Relaxed structures: InAl3As4

Superlattices of InAl3As4 and InAl3P4 were built with (001) interfaces. Each has n planes of As and then n of P, and n was varied. Each stands free: its atoms and lattice relaxed, so the two kinds of layer share one in-plane lattice. The two pure crystals are given unstrained, in the same structure.

InAl3As2P2 (Amm2), 1 + 1 superlattice, relaxed in r2SCAN (VASP):
{"group": "Amm2", "cell": {"a": 4.019, "b": 8.018, "c": 11.36}, "sites": [["Al", "2a", 0, 0, 0.4956], ["Al", "4e", 0.5, 0.2496, 0.2539], ["As", "4d", 0, 0.2391, 0.6306], ["In", "2a", 0, 0, 0.9966], ["P", "2b", 0.5, 0, 0.3751], ["P", "2b", 0.5, 0, 0.8637]]}

InAl3As2P2 (Amm2), 1 + 1 superlattice, relaxed in PBEsol (VASP):
{"group": "Amm2", "cell": {"a": 4.018, "b": 8.012, "c": 11.344}, "sites": [["Al", "2a", 0, 0, 0.4953], ["Al", "4e", 0.5, 0.2491, 0.2541], ["As", "4d", 0, 0.2395, 0.6305], ["In", "2a", 0, 0, 0.9963], ["P", "2b", 0.5, 0, 0.3752], ["P", "2b", 0.5, 0, 0.864]]}

InAl3As2P2 (Pmm2), 2 + 2 superlattice, relaxed in r2SCAN (VASP):
{"group": "Pmm2", "cell": {"a": 4.013, "b": 8.036, "c": 11.35}, "sites": [["Al", "1a", 0, 0, 0.4907], ["Al", "1b", 0, 0.5, 0.0091], ["Al", "2h", 0.5, 0.2485, 0.7501], ["Al", "2h", 0.5, 0.2498, 0.2501], ["As", "1c", 0.5, 0, 0.6201], ["As", "1d", 0.5, 0.5, 0.6326], ["As", "2g", 0, 0.2609, 0.8739], ["In", "1a", 0, 0, 0.0078], ["In", "1b", 0, 0.5, 0.4909], ["P", "1c", 0.5, 0, 0.1406], ["P", "1d", 0.5, 0.5, 0.1298], ["P", "2g", 0, 0.2394, 0.3651]]}

InAl3As2P2 (Pmm2), 2 + 2 superlattice, relaxed in PBEsol (VASP):
{"group": "Pmm2", "cell": {"a": 4.013, "b": 8.032, "c": 11.33}, "sites": [["Al", "1a", 0, 0, 0.4901], ["Al", "1b", 0, 0.5, 0.0098], ["Al", "2h", 0.5, 0.248, 0.7501], ["Al", "2h", 0.5, 0.2502, 0.2501], ["As", "1c", 0.5, 0, 0.6195], ["As", "1d", 0.5, 0.5, 0.6321], ["As", "2g", 0, 0.2606, 0.8744], ["In", "1a", 0, 0, 0.0083], ["In", "1b", 0, 0.5, 0.4906], ["P", "1c", 0.5, 0, 0.1406], ["P", "1d", 0.5, 0.5, 0.13], ["P", "2g", 0, 0.2399, 0.3649]]}

InAl3As2P2 (Amm2), 3 + 3 superlattice, relaxed in r2SCAN (VASP):
{"group": "Amm2", "cell": {"a": 4.02, "b": 8.032, "c": 34.016}, "sites": [["Al", "2a", 0, 0, 0.1682], ["Al", "2a", 0, 0, 0.4955], ["Al", "2a", 0, 0, 0.835], ["Al", "4e", 0.5, 0.2489, 0.0818], ["Al", "4e", 0.5, 0.249, 0.7543], ["Al", "4e", 0.5, 0.2498, 0.9151], ["As", "2b", 0.5, 0, 0.1252], ["As", "2b", 0.5, 0, 0.6211], ["As", "4d", 0, 0.2391, 0.5406], ["As", "4d", 0, 0.2394, 0.2131], ["In", "2a", 0, 0, 0.3349], ["In", "2a", 0, 0, 0.6684], ["In", "2a", 0, 0, 0.9959], ["P", "2b", 0.5, 0, 0.2907], ["P", "2b", 0.5, 0, 0.4553], ["P", "2b", 0.5, 0, 0.7947], ["P", "2b", 0.5, 0, 0.9517], ["P", "4d", 0, 0.2393, 0.8769]]}

InAl3As2P2 (Amm2), 3 + 3 superlattice, relaxed in PBEsol (VASP):
{"group": "Amm2", "cell": {"a": 4.022, "b": 8.028, "c": 33.941}, "sites": [["Al", "2a", 0, 0, 0.1682], ["Al", "2a", 0, 0, 0.4951], ["Al", "2a", 0, 0, 0.8351], ["Al", "4e", 0.5, 0.2485, 0.7545], ["Al", "4e", 0.5, 0.2485, 0.0817], ["Al", "4e", 0.5, 0.2498, 0.415], ["As", "2b", 0.5, 0, 0.1252], ["As", "2b", 0.5, 0, 0.6213], ["As", "4d", 0, 0.2393, 0.5403], ["As", "4d", 0, 0.2397, 0.2133], ["In", "2a", 0, 0, 0.335], ["In", "2a", 0, 0, 0.6684], ["In", "2a", 0, 0, 0.9956], ["P", "2b", 0.5, 0, 0.2909], ["P", "2b", 0.5, 0, 0.4551], ["P", "2b", 0.5, 0, 0.795], ["P", "2b", 0.5, 0, 0.9516], ["P", "4d", 0, 0.2398, 0.8769]]}
